Relaxed structures: Hf2ZrNbO8

One point defect at a time was put into Hf2ZrNbO8: O vacancy (site 2 of 6); O vacancy (site 5 of 6); Hf vacancy. The perfect cell has 24 atoms. Its lattice was held, and the atoms relaxed.

A neutral O vacancy (site 2 of 6) in Hf2ZrNbO8 (Amm2), 24-atom cell, relaxed in PBEsol (VASP):
23
Lattice="0 0 7.1123 0 -7.1124 0 5.1025 3.5562 3.5561" pbc="T T T"
O 1.516 -3.606 1.94
Hf 2.492 -1.778 1.856
O 1.516 0.05 1.94
Nb 0.08 -6.835 3.556
Nb 0.08 -3.834 3.556
Zr 5.044 -3.544 3.556
O 1.04 -1.778 3.556
O 3.613 -1.778 3.556
Zr 5.044 -0.012 3.556
O 3.515 1.778 3.556
O 1.516 -3.606 5.172
O 1.516 0.05 5.172
Hf 2.492 -1.778 5.257
O 4.057 -3.528 5.355
O 4.057 -0.028 5.355
Hf 2.595 1.778 5.411
O 1.07 -5.334 7.112
O 1.078 -1.778 7.112
O 3.63 -1.778 7.112
O 3.59 1.778 7.112
Hf 2.595 1.778 8.814
O 4.057 -3.528 8.87
O 4.057 -0.028 8.87

A neutral O vacancy (site 5 of 6) in Hf2ZrNbO8 (Amm2), 24-atom cell, relaxed in PBEsol (VASP):
23
Lattice="0 0 7.1123 0 -7.1124 0 5.1025 3.5562 3.5561" pbc="T T T"
O 1.439 -3.703 1.83
O 1.439 0.152 1.83
Hf 2.475 -1.776 1.875
O 0.879 -1.776 3.198
O 3.653 1.781 3.43
O 3.597 -1.776 3.707
O 0.987 -5.332 3.932
O 1.461 -3.38 5.322
O 1.461 -0.171 5.322
Hf 2.544 -5.332 5.364
O 3.984 -3.716 5.354
O 3.984 0.165 5.354
Hf 2.712 -1.776 5.542
O 1.097 -5.332 6.948
Zr 0.003 -7.101 7.088
Zr 0.003 -3.563 7.088
Nb 5.067 -3.471 7.084
Nb 5.067 -0.08 7.084
O 3.643 1.781 7.216
O 1.17 -1.776 7.292
O 4.021 -3.288 8.837
O 4.021 -0.263 8.837
Hf 2.568 1.781 8.846

A neutral Hf vacancy in Hf2ZrNbO8 (Amm2), 24-atom cell, relaxed in PBEsol (VASP):
23
Lattice="0 0 7.1123 0 -7.1124 0 5.1025 3.5562 3.5561" pbc="T T T"
Zr 0.005 -3.555 0.205
Zr 0.005 -0.001 0.205
O 1.293 -3.337 1.858
Hf 2.525 -1.778 1.898
O 1.293 -0.219 1.858
O 3.679 -1.778 3.558
O 1.118 -1.778 3.739
O 3.952 1.778 3.842
O 1.657 -3.735 4.716
O 1.657 0.179 4.716
Hf 2.571 -1.778 5.276
Hf 2.645 1.778 5.409
O 3.945 -3.403 5.518
O 3.945 -0.153 5.518
O 1.273 -1.778 6.843
O 1.103 -5.334 6.863
O 5.056 -1.778 7.069
O 3.854 1.778 7.057
O 3.587 -1.778 7.187
Nb 5.058 0.209 7.235
Nb 5.058 3.347 7.235
O 4.248 -3.493 8.894
O 4.248 -0.063 8.894
